Relaxed structures: TaMoC2

Biaxial strain was applied to TaMoC2 in the (10-10) plane. Positive strain is tensile. Indices refer to the conventional cell of the ordered crystal (R-3m). On the cubic axes of the simpler crystal in which Ta and Mo aren't told apart, (10-10) is of the type {211}. The atoms and the rest of the lattice relaxed, so that the only stress is the imposed one.

TaMoC2 (R-3m), +1.2% biaxial strain in the (10-10) plane, relaxed in PBEsol:
{"group": "C2/m", "cell": {"a": 5.337, "b": 3.144, "c": 5.418, "beta": 109.46}, "sites": [["C", "4i", 0.2497, 0.5, 0.2495], ["Mo", "2a", 0, 0, 0], ["Ta", "2d", 0, 0.5, 0.5]]}

TaMoC2 (R-3m), +2.4% biaxial strain in the (10-10) plane, relaxed in PBEsol:
{"group": "C2/m", "cell": {"a": 5.292, "b": 3.182, "c": 5.479, "beta": 109.36}, "sites": [["C", "4i", 0.2497, 0.5, 0.2497], ["Mo", "2a", 0, 0, 0], ["Ta", "2d", 0, 0.5, 0.5]]}

TaMoC2 (R-3m), +3.6% biaxial strain in the (10-10) plane, relaxed in PBEsol:
{"group": "C2/m", "cell": {"a": 5.246, "b": 3.219, "c": 5.539, "beta": 109.24}, "sites": [["C", "4i", 0.2496, 0.5, 0.2498], ["Mo", "2a", 0, 0, 0], ["Ta", "2d", 0, 0.5, 0.5]]}

TaMoC2 (R-3m), +3.6% biaxial strain in the (10-10) plane, other dimensions held, relaxed in PBEsol:
{"group": "C2/m", "cell": {"a": 5.382, "b": 3.219, "c": 5.529, "beta": 108.93}, "sites": [["C", "4i", 0.2497, 0, 0.7494], ["Mo", "2a", 0, 0, 0], ["Ta", "2d", 0, 0.5, 0.5]]}
